Relaxed structures: HfW2TiSi4

In HfW2TiSi4, one Ti atom in 4 was replaced by Sc, Mo or Ta. All runs used one cell of 32 atoms, in which the atoms and the lattice relaxed.

HfW2TiSi4 (Pm), relaxed in r2SCAN:
{"group": "Pm", "cell": {"a": 4.878, "b": 4.018, "c": 6.129, "beta": 90.81}, "sites": [["Hf", "1a", 0.3559, 0, 0.3194], ["Si", "1a", 0.6531, 0, 0.9384], ["Si", "1a", 0.8513, 0, 0.4788], ["Si", "1b", 0.1417, 0.5, 0.5656], ["Si", "1b", 0.3517, 0.5, 0.0179], ["Ti", "1b", 0.8581, 0.5, 0.1792], ["W", "1a", 0.1449, 0, 0.8214], ["W", "1b", 0.6431, 0.5, 0.6795]]}

HfW2TiSi4 (Pm), relaxed in HISS:
{"group": "Pm", "cell": {"a": 4.844, "b": 4.01, "c": 6.093, "beta": 90.97}, "sites": [["Hf", "1a", 0.3533, 0, 0.3182], ["Si", "1a", 0.6554, 0, 0.9375], ["Si", "1a", 0.8492, 0, 0.4815], ["Si", "1b", 0.1418, 0.5, 0.567], ["Si", "1b", 0.3518, 0.5, 0.0158], ["Ti", "1b", 0.8568, 0.5, 0.1796], ["W", "1a", 0.1474, 0, 0.8211], ["W", "1b", 0.6442, 0.5, 0.6795]]}

HfW2TiSi4 (Pm), relaxed in HSE06:
{"group": "Pm", "cell": {"a": 4.865, "b": 4.03, "c": 6.108, "beta": 90.9}, "sites": [["Hf", "1b", 0.3539, 0.5, 0.3184], ["Si", "1a", 0.1426, 0, 0.567], ["Si", "1a", 0.3506, 0, 0.0164], ["Si", "1b", 0.6552, 0.5, 0.9373], ["Si", "1b", 0.8493, 0.5, 0.4807], ["Ti", "1a", 0.8567, 0, 0.1795], ["W", "1a", 0.6445, 0, 0.6796], ["W", "1b", 0.1471, 0.5, 0.8212]]}

Sc substituting for Ti in HfW2TiSi4 (Pm), 1 in 4, relaxed in r2SCAN:
32
Lattice="0 8.0202 0 -4.8609 -4.0101 6.1583 4.9254 4.0101 6.2063" pbc="T T T"
Sc 0.691 2.005 1.097
Ti 0.702 6.015 1.105
Si 0.746 4.025 2.978
Si 0.746 8.006 2.978
Si -0.687 2.005 3.509
Si -0.666 6.015 3.491
W -3.098 -2.005 4.165
W -3.135 2.005 4.19
W 1.766 2.005 4.237
W 1.771 6.015 4.217
W -0.67 -0.002 5.072
W -0.67 4.012 5.072
Si -3.153 0.015 5.766
Si -3.153 3.995 5.766
Si 1.731 4.009 5.819
Si 1.731 8.021 5.819
Si -1.682 2.005 6.276
Si -1.662 6.015 6.268
Si 3.167 6.015 6.305
Si 3.201 10.025 6.317
Ti 0.731 2.005 7.306
Ti 0.726 6.015 7.294
Hf -1.698 0.022 8.14
Hf -1.698 3.988 8.14
Hf 3.182 4.003 8.185
Hf 3.182 8.027 8.185
Si 0.766 4.012 9.147
Si 0.766 8.018 9.147
Si -0.636 2.005 9.689
Si -0.664 6.015 9.656
W -0.651 -0.009 11.249
W -0.651 4.019 11.249

Sc substituting for Ti in HfW2TiSi4 (Pm), 1 in 4, relaxed in PBEsol:
32
Lattice="0 8.0091 0 -4.846 -4.0045 6.1129 4.9138 4.0045 6.1633" pbc="T T T"
Sc 0.692 2.002 1.09
Ti 0.7 6.007 1.096
Si 0.752 4.019 2.944
Si 0.752 7.994 2.944
Si -0.691 2.002 3.475
Si -0.671 6.007 3.453
W -3.092 -2.002 4.138
W -3.13 2.002 4.16
W 1.759 2.002 4.211
W 1.765 6.007 4.189
W -0.669 -0.003 5.034
W -0.669 4.007 5.034
Si -3.15 0.015 5.735
Si -3.15 3.99 5.735
Si 1.721 4.004 5.791
Si 1.721 8.01 5.791
Si -1.667 2.002 6.242
Si -1.648 6.007 6.236
Si 3.171 6.007 6.271
Si 3.203 10.011 6.287
Ti 0.727 6.007 7.239
Ti 0.731 2.002 7.25
Hf -1.69 0.02 8.083
Hf -1.69 3.984 8.083
Hf 3.18 4.002 8.128
Hf 3.18 8.012 8.128
Si 0.773 4.006 9.067
Si 0.773 8.008 9.067
Si -0.637 2.002 9.608
Si -0.666 6.007 9.575
W -0.648 -0.01 11.166
W -0.648 4.014 11.166

Sc substituting for Ti in HfW2TiSi4 (Pm), 1 in 4, relaxed in HSE06:
32
Lattice="0 8.0683 0 -4.8471 -4.0341 6.1184 4.9179 4.0341 6.1712" pbc="T T T"
Sc 0.698 2.017 1.091
Ti 0.709 6.051 1.097
Si 0.757 4.05 2.972
Si 0.757 8.052 2.972
Si -0.69 2.017 3.496
Si -0.666 6.051 3.487
W -3.099 -2.017 4.134
W -3.134 2.017 4.165
W 1.753 2.017 4.208
W 1.761 6.051 4.192
W -0.68 0 5.04
W -0.68 4.035 5.04
Si -3.151 0.016 5.713
Si -3.151 4.018 5.713
Si 1.719 4.034 5.769
Si 1.719 8.068 5.769
Si -1.668 2.017 6.231
Si -1.647 6.051 6.218
Si 3.165 6.051 6.264
Si 3.205 10.085 6.261
Ti 0.744 2.017 7.265
Ti 0.736 6.051 7.254
Hf -1.677 0.019 8.086
Hf -1.677 4.015 8.086
Hf 3.188 4.02 8.132
Hf 3.188 8.083 8.132
Si 0.781 4.038 9.108
Si 0.781 8.065 9.108
Si -0.634 2.017 9.64
Si -0.662 6.051 9.62
W -0.655 -0.003 11.185
W -0.655 4.037 11.185

Mo substituting for Ti in HfW2TiSi4 (Pm), 1 in 4, relaxed in r2SCAN:
32
Lattice="0 8.0527 0 -4.8141 -4.0263 6.0559 4.9259 4.0263 6.1407" pbc="T T T"
Mo 0.71 2.013 1.089
Ti 0.687 6.04 1.107
Si 0.747 4.034 2.907
Si 0.747 8.045 2.907
Si -0.65 2.013 3.421
Si -0.66 6.04 3.468
W -3.121 -2.013 4.146
W -3.076 2.013 4.102
W 1.787 2.013 4.115
W 1.765 6.04 4.19
W -0.666 0.014 4.998
W -0.666 4.013 4.998
Si -3.136 0.007 5.707
Si -3.136 4.019 5.707
Si 1.743 4.022 5.739
Si 1.743 8.057 5.739
Si -1.673 2.013 6.211
Si -1.636 6.04 6.198
Si 3.207 10.066 6.232
Si 3.254 6.04 6.252
Ti 0.747 2.013 7.19
Ti 0.768 6.04 7.196
Hf -1.657 0.001 8.041
Hf -1.657 4.025 8.041
Hf 3.208 4.001 8.072
Hf 3.208 8.078 8.072
Si 0.807 4.022 9.014
Si 0.807 8.057 9.014
Si -0.618 2.013 9.544
Si -0.581 6.04 9.529
W -0.607 -0.006 11.1
W -0.607 4.033 11.1

Mo substituting for Ti in HfW2TiSi4 (Pm), 1 in 4, relaxed in PBEsol:
32
Lattice="0 8.0529 0 -4.8021 -4.0264 6.0067 4.9161 4.0264 6.0927" pbc="T T T"
Mo 0.713 2.013 1.073
Ti 0.687 6.04 1.097
Si 0.752 4.036 2.867
Si 0.752 8.043 2.867
Si -0.655 2.013 3.38
Si -0.665 6.04 3.434
W -3.118 -2.013 4.115
W -3.071 2.013 4.072
W 1.778 2.013 4.082
W 1.757 6.04 4.162
W -0.666 0.017 4.957
W -0.666 4.01 4.957
Si -3.134 0.008 5.675
Si -3.134 4.018 5.675
Si 1.733 4.02 5.704
Si 1.733 8.059 5.704
Si -1.66 2.013 6.175
Si -1.62 6.04 6.159
Si 3.253 6.04 6.218
Si 3.21 10.066 6.191
Ti 0.747 2.013 7.128
Ti 0.769 6.04 7.137
Hf -1.649 0 7.98
Hf -1.649 4.027 7.98
Hf 3.208 3.996 8.01
Hf 3.208 8.083 8.01
Si 0.815 4.022 8.928
Si 0.815 8.058 8.928
Si -0.583 6.04 9.447
Si -0.622 2.013 9.458
W -0.606 -0.005 11.011
W -0.606 4.031 11.011

Mo substituting for Ti in HfW2TiSi4 (Pm), 1 in 4, relaxed in HSE06:
32
Lattice="0 8.0763 0 -4.7928 -4.0381 6.0284 4.9193 4.0381 6.1248" pbc="T T T"
Mo 0.715 2.019 1.081
Ti 0.69 6.057 1.102
Si 0.757 4.048 2.903
Si 0.757 8.066 2.903
Si -0.647 2.019 3.414
Si -0.654 6.057 3.455
W -3.11 -2.019 4.132
W -3.069 2.019 4.086
W 1.776 2.019 4.106
W 1.755 6.057 4.186
W -0.667 0.011 4.977
W -0.667 4.027 4.977
Si -3.133 0.004 5.684
Si -3.133 4.034 5.684
Si 1.736 4.036 5.714
Si 1.736 8.078 5.714
Si -1.656 2.019 6.173
Si -1.621 6.057 6.175
Si 3.272 6.057 6.226
Si 3.207 10.095 6.205
Ti 0.758 2.019 7.167
Ti 0.782 6.057 7.171
Hf -1.629 0.012 8.007
Hf -1.629 4.026 8.007
Hf 3.216 4.013 8.041
Hf 3.216 8.102 8.041
Si 0.825 4.032 8.996
Si 0.825 8.082 8.996
Si -0.61 2.019 9.518
Si -0.576 6.057 9.494
W -0.599 -0.008 11.059
W -0.599 4.047 11.059

Ta substituting for Ti in HfW2TiSi4 (Pm), 1 in 4, relaxed in r2SCAN:
32
Lattice="0 8.0533 0 -4.8367 -4.0266 6.0848 4.9234 4.0266 6.1499" pbc="T T T"
Ta 0.695 2.013 1.097
Ti 0.698 6.04 1.103
Si 0.747 4.032 2.942
Si 0.747 8.047 2.942
Si -0.671 2.013 3.465
Si -0.674 6.04 3.462
W -3.123 -2.013 4.149
W -3.108 2.013 4.136
W 1.773 2.013 4.153
W 1.768 6.04 4.167
W -0.671 0.007 5.018
W -0.671 4.02 5.018
Si -3.138 0.013 5.704
Si -3.138 4.014 5.704
Si 1.735 4.02 5.752
Si 1.735 8.06 5.752
Si -1.672 2.013 6.228
Si -1.643 6.04 6.203
Si 3.191 6.04 6.244
Si 3.211 10.067 6.25
Ti 0.743 2.013 7.216
Ti 0.749 6.04 7.226
Hf -1.682 -0.012 8.06
Hf -1.682 4.039 8.06
Hf 3.201 4.027 8.091
Hf 3.201 8.053 8.091
Si 0.789 4.024 9.05
Si 0.789 8.056 9.05
Si -0.63 2.013 9.565
Si -0.616 6.04 9.576
W -0.631 0.003 11.14
W -0.631 4.024 11.14

Ta substituting for Ti in HfW2TiSi4 (Pm), 1 in 4, relaxed in PBEsol:
32
Lattice="0 8.0494 0 -4.826 -4.0247 6.0396 4.9125 4.0247 6.104" pbc="T T T"
Ta 0.695 2.012 1.085
Ti 0.699 6.037 1.091
Si 0.751 4.032 2.908
Si 0.751 8.042 2.908
Si -0.676 2.012 3.433
Si -0.679 6.037 3.426
W -3.119 -2.012 4.119
W -3.105 2.012 4.106
W 1.765 2.012 4.125
W 1.759 6.037 4.139
W -0.672 0.007 4.98
W -0.672 4.018 4.98
Si -3.137 0.014 5.67
Si -3.137 4.011 5.67
Si 1.724 4.018 5.72
Si 1.724 8.056 5.72
Si -1.659 2.012 6.195
Si -1.63 6.037 6.168
Si 3.189 6.037 6.209
Si 3.213 10.062 6.216
Ti 0.743 2.012 7.159
Ti 0.748 6.037 7.169
Hf -1.677 -0.013 8.002
Hf -1.677 4.037 8.002
Hf 3.196 4.026 8.034
Hf 3.196 8.048 8.034
Si 0.793 4.021 8.969
Si 0.793 8.053 8.969
Si -0.635 2.012 9.483
Si -0.621 6.037 9.496
W -0.632 0.003 11.055
W -0.632 4.022 11.055

Ta substituting for Ti in HfW2TiSi4 (Pm), 1 in 4, relaxed in HISS:
32
Lattice="0 8.0261 0 -4.7927 -4.0131 6.0528 4.8959 4.0131 6.1312" pbc="T T T"
Ta 0.694 2.007 1.097
Ti 0.698 6.02 1.098
Si 0.755 4.016 2.945
Si 0.755 8.023 2.945
Si -0.663 6.02 3.446
Si -0.663 2.007 3.455
W -3.095 -2.007 4.135
W -3.085 2.007 4.118
W 1.762 2.007 4.145
W 1.756 6.02 4.155
W -0.666 0.004 4.993
W -0.666 4.009 4.993
Si -3.116 0.015 5.671
Si -3.116 3.998 5.671
Si 1.72 4.006 5.73
Si 1.72 8.033 5.73
Si -1.651 2.007 6.186
Si -1.623 6.02 6.167
Si 3.172 6.02 6.212
Si 3.193 10.033 6.219
Ti 0.75 2.007 7.188
Ti 0.755 6.02 7.197
Hf -1.645 -0.007 8.016
Hf -1.645 4.02 8.016
Hf 3.197 4.011 8.057
Hf 3.197 8.028 8.057
Si 0.804 4.01 9.029
Si 0.804 8.029 9.029
Si -0.611 2.007 9.53
Si -0.6 6.02 9.534
W -0.618 0.001 11.09
W -0.618 4.012 11.09

Ta substituting for Ti in HfW2TiSi4 (Pm), 1 in 4, relaxed in HSE06:
32
Lattice="0 8.0658 0 -4.8168 -4.0329 6.0703 4.9142 4.0329 6.1439" pbc="T T T"
Ta 0.698 2.016 1.099
Ti 0.702 6.049 1.102
Si 0.757 4.037 2.948
Si 0.757 8.061 2.948
Si -0.671 2.016 3.465
Si -0.672 6.049 3.456
W -3.113 -2.016 4.146
W -3.102 2.016 4.13
W 1.766 2.016 4.154
W 1.76 6.049 4.165
W -0.672 0.005 5.006
W -0.672 4.028 5.006
Si -3.133 0.014 5.686
Si -3.133 4.019 5.686
Si 1.725 4.026 5.742
Si 1.725 8.072 5.742
Si -1.656 2.016 6.206
Si -1.627 6.049 6.186
Si 3.19 6.049 6.228
Si 3.211 10.082 6.236
Ti 0.751 2.016 7.206
Ti 0.756 6.049 7.216
Hf -1.659 -0.008 8.038
Hf -1.659 4.041 8.038
Hf 3.206 4.032 8.075
Hf 3.206 8.066 8.075
Si 0.804 4.03 9.046
Si 0.804 8.069 9.046
Si -0.623 2.016 9.554
Si -0.612 6.049 9.56
W -0.626 0.002 11.117
W -0.626 4.031 11.117
